Crystal record: Ta8HfVB12 (C2/m)

Ta8HfVB12 was derived from Ta4VB6 (Cmmm) by replacing 50% of the V by Hf in an ordered pattern.

Method
VASP relaxed the cell in r2SCAN, with PBE PAW potentials (B, V_sv, Hf_pv, Ta_pv), a 520 eV cutoff, Gaussian smearing of 0.1 eV. A copy was also relaxed with the machine-learned potential SevenNet-0.

Computing times, on virtual CPUs of a shared Intel Xeon server
Method | k-points | One run
r2SCAN (VASP) | 7×7×3 | not given
r2SCAN (GPAW) | 7×7×3 | 9.7 min on 8 CPUs
OFR2 (VASP) | 7×7×3 | not given
SevenNet-0 | n/a | under 1 s on 1 CPU
PBEsol+DMFT (w2dynamics) | 8×8×4 | not given
One run is the wall time to compute the 22-atom cell from scratch, at fixed geometry with those k-points, plus any analysis of its bands, orbitals and charges, which differs between methods. DMFT's k-points and times are for primitive cells, which can have fewer atoms, and one run covers its bands and all the iterations of its loop.

The density of states is a broadened average over interpolated bands, and can be 20% or more from the value at the Fermi level itself.

Structure
data_Ta8HfVB12
_symmetry_space_group_name_H-M 'C2/m'
_symmetry_Int_Tables_number 12
_cell_length_a 6.267
_cell_length_b 6.584
_cell_length_c 11.433
_cell_angle_alpha 90
_cell_angle_beta 97.88
_cell_angle_gamma 90
loop_
_atom_site_label
_atom_site_fract_x
_atom_site_fract_y
_atom_site_fract_z
B1 0.363 0 0.4542
B2 0.1363 0 0.5463
B3 0.0407 0.2523 0.1631
B4 0.2695 0.2499 0.0783
Hf1 0 0 0
V1 0 0.5 0
Ta1 0.3075 0 0.2284
Ta2 0.1935 0 0.7722
Ta3 0.0969 0.2495 0.3882

Stability
At 0 K, SevenNet-0 finds no imaginary vibration at the zone centre. Its r2SCAN energy of mixing from Ta4VB6 and Ta4HfB6 in the Cmmm structure is +7 meV/atom.

Properties
Formation energy (eV/atom): r2SCAN gives −0.853, SevenNet-0 gives −0.818
Volume per atom (Å³): r2SCAN gives 10.62, SevenNet-0 gives 10.80
Bulk modulus (GPa): SevenNet-0 gives 273
Density of states within 0.4 eV of E_F (states/eV per atom): r2SCAN gives 0.25

It has no band gap in r2SCAN, and the states at the Fermi level are mainly Ta d and V d. Dynamical mean-field theory (PBEsol+DMFT in w2dynamics; U = 4.9 eV and J = 0.64 eV on V d) describes the paramagnet at 600 K. Such results depend on U and J. The paramagnet is a Fermi liquid. It has a mass enhancement of 1.1 and no large unscreened d moment.